Monoclinic Ca2TeO5 from first principles

This crystal was built from Pb2TeO5 (C2/c) by replacing Pb by Ca.

Structure relaxed by PBEsol in the program VASP. Also run on that structure: the hybrid HSE06@PBE (GPAW). Relaxed separately: the machine-learned potential SevenNet-0.

Computing times, on virtual CPUs of a shared server
Method | k-points | One run
PBEsol (VASP) | 5×5×4 | not given
LAK (VASP) | 5×5×4 | not given
HSE06@PBE (GPAW) | 3×3×2 | 5.1 min on 4 CPUs
SevenNet-0 | n/a | under 1 s on 1 CPU
One run is the wall time to compute the 16-atom cell from scratch, at fixed geometry with those k-points, plus any analysis of its bands, orbitals and charges, which differs between methods.

The HSE06@PBE k-mesh misses a band edge, which was reached by a step of 0.08 eV along the PBEsol bands. Spin-orbit coupling is left out of the properties listed below, though the crystal holds Te.

The crystal is monoclinic (C2/c). Its primitive cell in fractional coordinates:
a, b, c = 6.626, 6.626, 7.231 Å; α, β, γ = 119.81°, 119.81°, 50.34°
O 0.247 0.6406 0.8632
O 0.3594 0.753 0.6368
O 0.753 0.3594 0.1368
O 0.6406 0.247 0.3632
O 0.7258 0.9081 0.873
O 0.0919 0.2742 0.627
O 0.2742 0.0919 0.127
O 0.9081 0.7258 0.373
O 0.1638 0.8362 0.25
O 0.8362 0.1638 0.75
Te 0 0 0
Te 0 0 0.5
Ca 0.3639 0.3228 0.0069
Ca 0.6772 0.6361 0.4931
Ca 0.6361 0.6772 0.9931
Ca 0.3228 0.3639 0.5069

Property | Method and value
Band gap (eV) | PBEsol gives 2.54, HSE06@PBE gives 4.27
Formation energy (eV/atom) | PBEsol gives −2.261, SevenNet-0 gives −2.178
Volume per atom (Å³) | PBEsol gives 12.76, SevenNet-0 gives 13.27
Bulk modulus (GPa) | SevenNet-0 gives 89
Harmonic-mean electron mass (m_e) | PBEsol gives 0.462

In PBEsol the gap is indirect; the valence edge is mainly O p; the conduction edge is mainly O p and Te s.

At 0 K, SevenNet-0 finds no imaginary vibration in a supercell of 64 atoms.